Orthorhombic Al2B2Sb3P from first principles

This crystal was built from AlBN2 (P-4m2; itself made from BN by substitution) by replacing N by Sb, then replacing 25% of the Sb by P in an ordered pattern.

The geometry is from PBEsol (VASP, 520 eV cutoff) under symmetry constraints. Single-point runs followed with mBJ (VASP). Values from the machine-learned potential MACE-MPA-0 follow a separate relaxation.

Computing times, on virtual CPUs of a shared server
Method | k-points | One run
PBEsol (VASP) | 5×5×5 | 71 s on 1 CPU
mBJ (VASP) | 5×5×5 | 2.2 min on 1 CPU
MACE-MPA-0 | n/a | under 1 s on 1 CPU
One run is the wall time to compute the 8-atom cell from scratch, at fixed geometry with those k-points, plus any analysis of its bands, orbitals and charges, which differs between methods.

The formation energy's elemental references include orthorhombic P.

Band gap (eV): PBEsol gives 0.00, mBJ gives 0.34
Formation energy (eV/atom): PBEsol gives 0.200, MACE-MPA-0 gives 0.112
Volume per atom (Å³): PBEsol gives 21.09, MACE-MPA-0 gives 21.24
Bulk modulus (GPa): MACE-MPA-0 gives 77

It has no band gap in PBEsol.

At 0 K, MACE-MPA-0 finds no imaginary vibration in a supercell of 64 atoms. In PBEsol it is unstable against its elements.

The crystal is orthorhombic (Fmm2). Its primitive cell in POSCAR format:
Al2B2Sb3P
1.0
3.8771 3.8203 0
3.8771 -3.8203 0
0 3.8203 -5.6944
B P Sb Al
2 1 3 2
Direct
0.7184 0.7816 0.5136
0.268 0.232 0.5136
0.3995 0.1005 0.701
0.8873 0.6127 0.7254
0.6049 0.3951 0.2902
0.1049 0.8951 0.2902
0.0372 0.0202 0.983
0.4798 0.4628 0.983

Al has 1 P at 2.35 and 3 Sb at 2.60 to 2.61 Å; B has 1 P at 2.02 and 3 Sb at 2.33 to 2.42 Å.